Crystal record: AuAgCo6In4 (P3m1)

AuAgCo6In4 was built from AuAgCu6In4 (P3m1; itself made from Cu2In by substitution) by replacing Cu by Co.

Method
We optimised the atoms and lattice with plane-wave r2SCAN in VASP, keeping the symmetry. For comparison we relaxed it with PBEsol (VASP).

Computing times, on virtual CPUs of a shared Intel Xeon server
Method | k-points | One run
r2SCAN (VASP) | 9×9×3 | 9.6 min on 16 CPUs
PBEsol (VASP) | 9×9×3 | 3.4 min on 8 CPUs
One run is the wall time to compute the 12-atom cell from scratch, at fixed geometry with those k-points, plus any analysis of its bands, orbitals and charges, which differs between methods.

A machine-learned potential finds that this structure, once disturbed, distorts and gains at least 14 meV per atom. r2SCAN tends to overstate a metal's moments. Optical values are for the mean permittivity over polarisations, from direct transitions, broadened by 0.1 eV or more, and lack excitons, local fields and phonons. They have a k-mesh of their own (12×12×4), which can leave them a few per cent off. Free electrons have Gaussian fillings of 0.2 eV here, and an assumed damping of 0.1 eV. In tests on known metals, the reflectance of orange or red light was typically 5 points off, but up to 30 in coloured ones such as copper and gold. Bulk AuAgCo6In4 was computed with parallel spins. At its relaxed geometry under PBEsol, one antiparallel start ends about 95 meV per magnetic atom higher, and no other order was tried. That test may not hold for r2SCAN, which finds much larger moments.

Structure
data_AuAgCo6In4
_symmetry_space_group_name_H-M 'P3m1'
_symmetry_Int_Tables_number 156
_cell_length_a 4.408
_cell_length_b 4.408
_cell_length_c 11.054
_cell_angle_alpha 90
_cell_angle_beta 90
_cell_angle_gamma 120
loop_
_atom_site_label
_atom_site_fract_x
_atom_site_fract_y
_atom_site_fract_z
Co1 0.3333 0.6667 0.0121
Co2 0.3333 0.6667 0.2494
Co3 0 0 0.1696
Co4 0.6667 0.3333 0.3306
Co5 0.3333 0.6667 0.4853
Co6 0.3333 0.6667 0.7502
Ag1 0.6667 0.3333 0.8337
In1 0 0 0.3986
In2 0.6667 0.3333 0.1009
In3 0 0 0.9287
In4 0.6667 0.3333 0.5718
Au1 0 0 0.669

Properties
Method | Formation energy (eV/atom) | Spin moment per atom (μB) | Volume per atom (Å³) | Reflectance at 589 nm (%)
r2SCAN | 0.180 | 0.85 | 15.50 | 46.1
PBEsol | 0.229 | 0.60 | 14.74 | 54.0

It has no band gap in r2SCAN, and the states at the Fermi level are mainly Co d. The machine-learned potential MACE-MPA-0 has no result, as it relaxes the crystal to another structure.

Stability
In r2SCAN it is unstable against its elements.